Computed properties of TaWO5 (Amm2)

TaWO5 was built from IrWO5 (Pm; itself made from Ta2O5 by substitution) by replacing Ir by Ta.

Structure relaxed by PBEsol in the program Quantum ESPRESSO. Relaxed separately: the machine-learned potential CHGNet 0.3.0.

Computing times, on virtual CPUs of a shared server
Method | k-points | One run
PBEsol (Quantum ESPRESSO) | 10×10×10 | 2.2 min on 8 CPUs
r2SCAN (VASP) | 10×10×10 | not given
CHGNet 0.3.0 | n/a | under 1 s on 1 CPU
One run is the wall time to compute the 7-atom cell from scratch, at fixed geometry with those k-points, plus any analysis of its bands, orbitals and charges, which differs between methods.

The density of states is a broadened average over interpolated bands, and can be 20% or more from the value at the Fermi level itself.

data_TaWO5
_symmetry_space_group_name_H-M 'Amm2'
_symmetry_Int_Tables_number 38
_cell_length_a 3.83
_cell_length_b 3.814
_cell_length_c 12.934
_cell_angle_alpha 90
_cell_angle_beta 90
_cell_angle_gamma 90
loop_
_atom_site_label
_atom_site_fract_x
_atom_site_fract_y
_atom_site_fract_z
O1 0.5 0 0.1487
O2 0.5 0 0.8517
O3 0 0 0.6877
O4 0 0 0.318
O5 0 0 0.9973
W1 0 0 0.8523
Ta1 0 0 0.1442

At 0 K, CHGNet 0.3.0 finds it unstable, with imaginary vibration in a supercell of 56 atoms (down to 110i cm⁻¹).

Formation energy (eV/atom): PBEsol gives −2.453
Volume per atom (Å³): PBEsol gives 13.50, CHGNet 0.3.0 gives 14.18
Bulk modulus (GPa): CHGNet 0.3.0 gives 166
Density of states at E_F (states/eV per atom): PBEsol gives 0.45

It has no band gap in PBEsol, and the states at the Fermi level are mainly W d.